Relaxed structures: TiCoAl4

Films of TiCoAl4 with (010) faces were cut to different thicknesses. Each has the bulk's composition, and bare surfaces. Indices refer to the conventional cell of the ordered crystal (Amm2). The in-plane lattice was held at the bulk's, and all atoms relaxed.

The (010) surface of TiCoAl4 (Amm2), 3.9 Å film, relaxed in r2SCAN:
12
Lattice="11.4045 0 0 0 3.8241 0 0 0 14.9609" pbc="T T F"
Al 1.905 1.912 5.999
Al 11.259 0 6.287
Ti 3.955 0 6.432
Al 6.122 1.912 6.651
Al 9.084 1.912 6.679
Co 7.59 0 7.403
Co 1.888 0 7.558
Al 0.42 1.912 8.31
Al 3.381 1.912 8.282
Ti 9.658 0 8.529
Al 5.557 0 8.674
Al 7.608 1.912 8.962

The (010) surface of TiCoAl4 (Amm2), 3.9 Å film, relaxed in PBEsol:
12
Lattice="11.3937 0 0 0 3.8115 0 0 0 14.9609" pbc="T T F"
Al 1.925 1.906 5.999
Al 11.258 0 6.267
Ti 3.956 0 6.479
Al 6.109 1.906 6.637
Al 9.058 1.906 6.651
Co 7.572 0 7.386
Co 1.875 0 7.575
Al 0.412 1.906 8.324
Al 3.361 1.906 8.31
Ti 9.653 0 8.482
Al 5.562 0 8.694
Al 7.622 1.906 8.962

The (010) surface of TiCoAl4 (Amm2), 5.9 Å film, relaxed in r2SCAN:
18
Lattice="11.4045 0 0 0 3.8241 0 0 0 16.9218" pbc="T T F"
Al 5.978 1.912 6.284
Al 0.091 0 6.438
Ti 3.921 0 6.497
Al 9.195 1.912 6.475
Al 1.964 1.912 6.556
Co 7.498 0 6.921
Co 1.617 0 8.461
Al 5.709 0 8.461
Ti 9.544 0 8.461
Al 0.071 1.912 8.461
Al 3.735 1.912 8.461
Al 7.562 1.912 8.461
Co 7.498 0 10.001
Ti 3.921 0 10.425
Al 1.964 1.912 10.366
Al 9.195 1.912 10.447
Al 0.091 0 10.484
Al 5.978 1.912 10.638

The (010) surface of TiCoAl4 (Amm2), 5.9 Å film, relaxed in PBEsol:
18
Lattice="11.3937 0 0 0 3.8115 0 0 0 16.9218" pbc="T T F"
Al 5.984 1.906 6.266
Al 0.082 0 6.435
Ti 3.921 0 6.528
Al 1.966 1.906 6.53
Al 9.174 1.906 6.466
Co 7.489 0 6.92
Co 1.639 0 8.461
Al 5.702 0 8.461
Ti 9.534 0 8.461
Al 0.079 1.906 8.461
Al 3.706 1.906 8.461
Al 7.562 1.906 8.461
Co 7.489 0 10.001
Ti 3.921 0 10.394
Al 1.966 1.906 10.392
Al 0.082 0 10.487
Al 9.174 1.906 10.456
Al 5.984 1.906 10.656

The (010) surface of TiCoAl4 (Amm2), 7.8 Å film, relaxed in r2SCAN:
24
Lattice="11.4045 0 0 0 3.8241 0 0 0 18.8827" pbc="T T F"
Al 11.374 0 6.29
Al 1.995 1.912 6.413
Al 6.103 1.912 6.447
Al 9.063 1.912 6.519
Ti 4.016 0 6.552
Co 7.526 0 7.044
Co 1.633 0 8.194
Al 0.039 1.912 8.221
Al 3.762 1.912 8.392
Ti 9.506 0 8.476
Al 5.804 0 8.611
Al 7.606 1.912 8.748
Al 1.903 1.912 10.134
Al 0.102 0 10.271
Ti 3.804 0 10.407
Al 9.464 1.912 10.491
Co 7.335 0 10.689
Al 5.742 1.912 10.662
Co 1.823 0 11.839
Ti 9.719 0 12.331
Al 0.401 1.912 12.435
Al 3.361 1.912 12.363
Al 7.697 1.912 12.47
Al 5.671 0 12.593

The (010) surface of TiCoAl4 (Amm2), 7.8 Å film, relaxed in PBEsol:
24
Lattice="11.3937 0 0 0 3.8115 0 0 0 18.8827" pbc="T T F"
Al 11.363 0 6.276
Al 2.01 1.906 6.397
Al 6.087 1.906 6.438
Al 9.05 1.906 6.511
Ti 4.015 0 6.584
Co 7.511 0 7.049
Co 1.649 0 8.189
Al 0.042 1.906 8.212
Al 3.753 1.906 8.404
Ti 9.495 0 8.466
Al 5.79 0 8.625
Al 7.599 1.906 8.745
Al 1.902 1.906 10.137
Al 0.093 0 10.257
Ti 3.798 0 10.417
Al 9.45 1.906 10.479
Co 7.345 0 10.694
Al 5.739 1.906 10.671
Co 1.814 0 11.833
Ti 9.711 0 12.299
Al 0.39 1.906 12.444
Al 3.353 1.906 12.372
Al 7.707 1.906 12.486
Al 5.667 0 12.607

The (010) surface of TiCoAl4 (Amm2), 9.8 Å film, relaxed in r2SCAN:
30
Lattice="11.4045 0 0 0 3.8241 0 0 0 20.8437" pbc="T T F"
Al 0.073 0 6.388
Al 1.965 1.912 6.378
Al 6.071 1.912 6.393
Ti 3.955 0 6.509
Al 9.102 1.912 6.518
Co 7.548 0 6.991
Co 1.665 0 8.388
Al 0.151 1.912 8.357
Al 3.611 1.912 8.415
Al 5.734 0 8.474
Ti 9.594 0 8.47
Al 7.627 1.912 8.67
Al 0.183 0 10.422
Ti 3.791 0 10.422
Co 7.25 0 10.422
Al 1.937 1.912 10.422
Al 5.667 1.912 10.422
Al 9.535 1.912 10.422
Al 7.627 1.912 12.173
Al 5.734 0 12.369
Ti 9.594 0 12.373
Al 3.611 1.912 12.429
Co 1.665 0 12.456
Al 0.151 1.912 12.487
Co 7.548 0 13.852
Ti 3.955 0 14.335
Al 9.102 1.912 14.326
Al 0.073 0 14.456
Al 1.965 1.912 14.465
Al 6.071 1.912 14.451

The (010) surface of TiCoAl4 (Amm2), 9.8 Å film, relaxed in PBEsol:
30
Lattice="11.3937 0 0 0 3.8115 0 0 0 20.8437" pbc="T T F"
Al 0.055 0 6.377
Al 1.971 1.906 6.356
Al 6.068 1.906 6.383
Ti 3.958 0 6.531
Al 9.1 1.906 6.517
Co 7.544 0 7.007
Co 1.668 0 8.379
Al 0.152 1.906 8.352
Al 3.596 1.906 8.414
Al 5.72 0 8.478
Ti 9.587 0 8.476
Al 7.627 1.906 8.679
Al 0.183 0 10.422
Ti 3.789 0 10.422
Co 7.233 0 10.422
Al 1.937 1.906 10.422
Al 5.654 1.906 10.422
Al 9.535 1.906 10.422
Al 7.627 1.906 12.165
Al 5.72 0 12.366
Ti 9.587 0 12.368
Al 3.596 1.906 12.429
Co 1.668 0 12.464
Al 0.152 1.906 12.492
Co 7.544 0 13.836
Ti 3.958 0 14.312
Al 9.1 1.906 14.327
Al 0.055 0 14.467
Al 1.971 1.906 14.487
Al 6.068 1.906 14.46
